Relaxed structures: TiWSi4

In TiWSi4, every Ti atom was replaced by Zr, Nb or Hf. Each began in the structure of TiWSi4, and the atoms and the lattice relaxed within its symmetry.

ZrWSi4 (F222), held on the lattice of TiWSi4, relaxed in PBEsol:
{"group": "F222", "cell": {"a": 4.648, "b": 8.194, "c": 8.525}, "sites": [["Si", "8f", 0, 0.1547, 0], ["Si", "8i", 0.25, 0.0962, 0.25], ["W", "4b", 0, 0, 0.5], ["Zr", "4d", 0.25, 0.25, 0.75]]}
